Relaxed structures: Zn3GaAlO6

In Zn3GaAlO6, one Ga atom in 4 was replaced by Mg or Si. All runs used one cell of 44 atoms, in which the atoms and the lattice relaxed.

Zn3GaAlO6 (R3m), relaxed in PBEsol (VASP):
{"group": "R3m", "cell": {"a": 3.156, "c": 41.566}, "sites": [["Al", "3a", 0, 0, 0.0014], ["Ga", "3a", 0, 0, 0.1359], ["O", "3a", 0, 0, 0.0873], ["O", "3a", 0, 0, 0.1843], ["O", "3a", 0, 0, 0.3131], ["O", "3a", 0, 0, 0.6896], ["O", "3a", 0, 0, 0.8024], ["O", "3a", 0, 0, 0.9153], ["Zn", "3a", 0, 0, 0.2657], ["Zn", "3a", 0, 0, 0.737], ["Zn", "3a", 0, 0, 0.868]]}

Mg substituting for Ga in Zn3GaAlO6 (R3m), 1 in 4, spin-polarized, relaxed in PBEsol (VASP):
{"group": "R3m", "cell": {"a": 6.301, "c": 41.845}, "sites": [["Al", "3a", 0, 0, 0.0014], ["Al", "9b", 0.0009, 0.5005, 0.0012], ["Ga", "9b", 0.0031, 0.5016, 0.1354], ["Mg", "3a", 0, 0, 0.1355], ["O", "3a", 0, 0, 0.085], ["O", "3a", 0, 0, 0.187], ["O", "3a", 0, 0, 0.3126], ["O", "3a", 0, 0, 0.6892], ["O", "3a", 0, 0, 0.8028], ["O", "3a", 0, 0, 0.9159], ["O", "9b", 0.1668, 0.3336, 0.6463], ["O", "9b", 0.1673, 0.3346, 0.4197], ["O", "9b", 0.1673, 0.3346, 0.2488], ["O", "9b", 0.1675, 0.3351, 0.0225], ["O", "9b", 0.1677, 0.3354, 0.519], ["O", "9b", 0.1704, 0.3408, 0.1364], ["Zn", "3a", 0, 0, 0.2655], ["Zn", "3a", 0, 0, 0.7363], ["Zn", "3a", 0, 0, 0.8688], ["Zn", "9b", 0.0001, 0.5001, 0.8679], ["Zn", "9b", 0.0007, 0.5003, 0.2661], ["Zn", "9b", 0.0009, 0.5004, 0.7367]]}

Si substituting for Ga in Zn3GaAlO6 (R3m), 1 in 4, relaxed in PBEsol (VASP):
{"group": "R3m", "cell": {"a": 6.287, "c": 41.557}, "sites": [["Al", "3a", 0, 0, 0.0014], ["Al", "9b", 0.1673, 0.3346, 0.3349], ["Ga", "9b", 0.0012, 0.5006, 0.1359], ["O", "3a", 0, 0, 0.0912], ["O", "3a", 0, 0, 0.1798], ["O", "3a", 0, 0, 0.3138], ["O", "3a", 0, 0, 0.6903], ["O", "3a", 0, 0, 0.8021], ["O", "3a", 0, 0, 0.9145], ["O", "9b", 0.0007, 0.5004, 0.3133], ["O", "9b", 0.0018, 0.5009, 0.9148], ["O", "9b", 0.0025, 0.5013, 0.6901], ["O", "9b", 0.0046, 0.5023, 0.0883], ["O", "9b", 0.0047, 0.5024, 0.183], ["O", "9b", 0.0271, 0.5135, 0.8021], ["Si", "3a", 0, 0, 0.1358], ["Zn", "3a", 0, 0, 0.2664], ["Zn", "3a", 0, 0, 0.7377], ["Zn", "3a", 0, 0, 0.8674], ["Zn", "9b", 0.003, 0.5015, 0.737], ["Zn", "9b", 0.0031, 0.5015, 0.8681], ["Zn", "9b", 0.1669, 0.3338, 0.599]]}
